Relaxed structures: Mg3ZnO4

A uniaxial stress strained Mg3ZnO4 along [001]. Positive strain is tensile. The atoms and the rest of the lattice relaxed, so that the only stress is the imposed one.

Mg3ZnO4 (P4/mmm), -1.5% uniaxial strain along [001], relaxed in LDA (VASP):
{"group": "P4/mmm", "cell": {"a": 2.969, "c": 8.225}, "sites": [["Mg", "1b", 0, 0, 0.5], ["Mg", "2h", 0.5, 0.5, 0.2491], ["O", "1c", 0.5, 0.5, 0], ["O", "1d", 0.5, 0.5, 0.5], ["O", "2g", 0, 0, 0.2523], ["Zn", "1a", 0, 0, 0]]}

Mg3ZnO4 (P4/mmm), -3% uniaxial strain along [001], relaxed in LDA (VASP):
{"group": "P4/mmm", "cell": {"a": 2.983, "c": 8.1}, "sites": [["Mg", "1b", 0, 0, 0.5], ["Mg", "2h", 0.5, 0.5, 0.2489], ["O", "1c", 0.5, 0.5, 0], ["O", "1d", 0.5, 0.5, 0.5], ["O", "2g", 0, 0, 0.2521], ["Zn", "1a", 0, 0, 0]]}

Mg3ZnO4 (P4/mmm), -4.5% uniaxial strain along [001], relaxed in LDA (VASP):
{"group": "P4/mmm", "cell": {"a": 2.998, "c": 7.974}, "sites": [["Mg", "1b", 0, 0, 0.5], ["Mg", "2h", 0.5, 0.5, 0.2487], ["O", "1c", 0.5, 0.5, 0], ["O", "1d", 0.5, 0.5, 0.5], ["O", "2g", 0, 0, 0.2519], ["Zn", "1a", 0, 0, 0]]}

Mg3ZnO4 (P4/mmm), -4.5% uniaxial strain along [001], other dimensions held, relaxed in LDA (VASP):
{"group": "P4/mmm", "cell": {"a": 2.957, "c": 7.974}, "sites": [["Mg", "1b", 0, 0, 0.5], ["Mg", "2h", 0.5, 0.5, 0.249], ["O", "1c", 0.5, 0.5, 0], ["O", "1d", 0.5, 0.5, 0.5], ["O", "2g", 0, 0, 0.2523], ["Zn", "1a", 0, 0, 0]]}
